Computed properties of Ni3Ag2CuSn2 (Pm)

The starting structure is that of Ni3Sn (P6_3/mmc), with 1/6 of the Ni replaced by Cu and 1/3 of the Ni replaced by Ag in one ordered arrangement.

We optimised the atoms and lattice with plane-wave PBEsol in VASP, keeping the symmetry. For comparison we relaxed it with the machine-learned potential MACE-MPA-0.

Computing times, on virtual CPUs of a shared server
Method | k-points | One run
PBEsol (VASP) | 8×9×9 | 2.2 min on 6 CPUs
r2SCAN (VASP) | 8×9×9 | 3.9 min on 16 CPUs
MACE-MPA-0 | n/a | under 1 s on 1 CPU
One run is the wall time to compute the 8-atom cell from scratch, at fixed geometry with those k-points, plus any analysis of its bands, orbitals and charges, which differs between methods.

The density of states is a broadened average over interpolated bands, and can be 20% or more from the value at the Fermi level itself. The properties listed below are for a state with no moment on Ni. The k-mesh alone can make changes of about 3% in the density of states, so its trend here is hardly resolved.

data_Ni3Ag2CuSn2
_symmetry_space_group_name_H-M 'Pm'
_symmetry_Int_Tables_number 6
_cell_length_a 5.328
_cell_length_b 4.291
_cell_length_c 5.4
_cell_angle_alpha 90
_cell_angle_beta 110.34
_cell_angle_gamma 90
loop_
_atom_site_label
_atom_site_fract_x
_atom_site_fract_y
_atom_site_fract_z
Ni1 0.8155 0 0.6124
Ni2 0.1804 0.5 0.3872
Ni3 0.3869 0 0.1805
Cu1 0.6234 0.5 0.8237
Ag1 0.8797 0 0.1162
Ag2 0.1244 0.5 0.885
Sn1 0.6634 0.5 0.3384
Sn2 0.3263 0 0.6566

At 0 K, MACE-MPA-0 finds no imaginary vibration in a supercell of 64 atoms.

Property | PBEsol | MACE-MPA-0
Formation energy (eV/atom) | −0.064 | −0.025
Volume per atom (Å³) | 14.47 | 15.16
Bulk modulus (GPa) | n/a | 108
Density of states at E_F (states/eV per atom) | 0.48 | n/a

It has no band gap in PBEsol, and the states at the Fermi level are mainly Ni d.